Relaxed structures: CoNiAl2

The amount of Pt in CoNiAl2 was varied, by putting it in place of one Co atom in cells of 32 and 16 atoms. In each cell the atoms and the lattice relaxed.

Pt substituting for Co in CoNiAl2 (P4/mmm), 12.5% Pt, relaxed in PBEsol (VASP):
{"group": "I4/mmm", "cell": {"a": 8.027, "c": 11.635}, "sites": [["Al", "16n", 0, 0.2491, 0.3775], ["Al", "16n", 0, 0.2575, 0.1272], ["Co", "2b", 0, 0, 0.5], ["Co", "4c", 0, 0.5, 0], ["Co", "8h", 0.2494, 0.2494, 0], ["Ni", "4d", 0, 0.5, 0.25], ["Ni", "4e", 0, 0, 0.2513], ["Ni", "8f", 0.25, 0.25, 0.25], ["Pt", "2a", 0, 0, 0]]}

Pt substituting for Co in CoNiAl2 (P4/mmm), 25% Pt, spin-polarized, relaxed in PBEsol (VASP):
{"group": "I4/mmm", "cell": {"a": 5.751, "c": 11.532}, "sites": [["Al", "16m", 0.2413, 0.2413, 0.1262], ["Co", "2a", 0, 0, 0], ["Co", "4c", 0, 0.5, 0], ["Ni", "4d", 0, 0.5, 0.25], ["Ni", "4e", 0, 0, 0.2565], ["Pt", "2b", 0, 0, 0.5]]}
